Crystal record: Hf8V (I4/mmm)

Hf8V was derived from Ta8V (I4/mmm) by replacing Ta by Hf.

PBEsol: plane-wave DFT (VASP), gave the structure
MACE-MPA-0: machine-learned potential, relaxed for itself
r2SCAN: meta-GGA DFT (VASP), relaxed for itself

Computing times, on virtual CPUs of a shared Intel Xeon server
Method | k-points | One run
PBEsol (VASP) | 10×10×10 | 2.7 min on 8 CPUs
r2SCAN (VASP) | 10×10×10 | 4.7 min on 16 CPUs
MACE-MPA-0 | n/a | under 1 s on 1 CPU
One run is the wall time to compute the 9-atom cell from scratch, at fixed geometry with those k-points, plus any analysis of its bands, orbitals and charges, which differs between methods.

A machine-learned potential finds that this structure, once disturbed, distorts and gains at least 73 meV per atom. The density of states is a broadened average over interpolated bands, and can be 20% or more from the value at the Fermi level itself.

The crystal is tetragonal (I4/mmm). Its primitive cell in POSCAR format:
Hf8V
1.0
0 0 -3.1268
5.4202 -5.4202 -1.5634
-5.4202 -5.4202 1.5634
V Hf
1 8
Direct
0 0 0
0.6545 0 0.3091
0.3455 0 0.6909
0.3455 0.3091 0
0.6545 0.6909 0
0.667 0.333 0.667
0.333 0.667 0.333
0 0.667 0.667
0 0.333 0.333

Property | PBEsol | MACE-MPA-0 | r2SCAN
Formation energy (eV/atom) | 0.165 | 0.167 | 0.208
Volume per atom (Å³) | 20.41 | 21.57 | 21.17
Density of states at E_F (states/eV per atom) | 1.50 | n/a | 1.56

It has no band gap in PBEsol, and the states at the Fermi level are mainly Hf d.

At 0 K, MACE-MPA-0 finds it unstable, with imaginary vibration at the zone centre (down to 54i cm⁻¹). In PBEsol it is unstable against its elements.